Orthorhombic TaPt6Pb from first principles

This crystal was derived from TaPt6Ga (P4/mmm) by replacing Ga by Pb, then rearranging the Pb and Ta atoms into a pattern of space group Amm2.

Method
r2SCAN: meta-GGA DFT (our DFT code), gave the structure
HSE06: hybrid DFT (our DFT code), at the r2SCAN geometry
PET-OMat-S: machine-learned potential, relaxed for itself

Computing times, on virtual CPUs of a shared AMD EPYC server
Method | k-points | One run
r2SCAN (our DFT code) | 6×4×6 | 6.5 min on 2 CPUs
r2SCAN (VASP) | 6×4×6 | not given
r2SCAN+SOC (our DFT code) | 6×4×6 | 3.1 min on 12 CPUs
HSE06 (our DFT code) | 6×4×6 | 2.7 min on 16 CPUs
PET-OMat-S | n/a | under 1 s on 1 CPU
One run is the wall time to compute the 24-atom cell from scratch, at fixed geometry with those k-points, plus any analysis of its bands, orbitals and charges, which differs between methods.

HSE06 tends to make a metal's bands too wide and its moments too large, so a GGA is often nearer to measurement. The density of states is a broadened average over interpolated bands, and can be 20% or more from the value at the Fermi level itself.

Structure
data_TaPt6Pb
_symmetry_space_group_name_H-M 'Amm2'
_symmetry_Int_Tables_number 38
_cell_length_a 8
_cell_length_b 5.703
_cell_length_c 17.354
_cell_angle_alpha 90
_cell_angle_beta 90
_cell_angle_gamma 90
loop_
_atom_site_label
_atom_site_fract_x
_atom_site_fract_y
_atom_site_fract_z
Pb1 0.5 0 0.9948
Pb2 0.5 0 0.3354
Ta1 0.5 0 0.6643
Pb3 0 0 0.0032
Ta2 0 0 0.3332
Ta3 0 0 0.6679
Pt1 0 0 0.5055
Pt2 0 0 0.8264
Pt3 0 0 0.1749
Pt4 0.5 0 0.5053
Pt5 0.5 0 0.8227
Pt6 0.5 0 0.1676
Pt7 0.2354 0.2431 0.4117
Pt8 0.2429 0.2563 0.2473
Pt9 0.2513 0.2613 0.0907

Stability
At 0 K, PET-OMat-S finds no imaginary vibration in a supercell of 48 atoms. In r2SCAN another ordering, of space group Cmmm, lies 20 meV/atom lower.

Properties
Method | Formation energy (eV/atom) | Volume per atom (Å³) | Bulk modulus (GPa) | Density of states within 0.4 eV of E_F (states/eV per atom)
r2SCAN | −0.410 | 16.50 | n/a | 0.49
HSE06 | n/a | n/a | n/a | 0.37
PET-OMat-S | −0.391 | 16.87 | 183 | n/a

It has no band gap in r2SCAN. It has none in HSE06 either.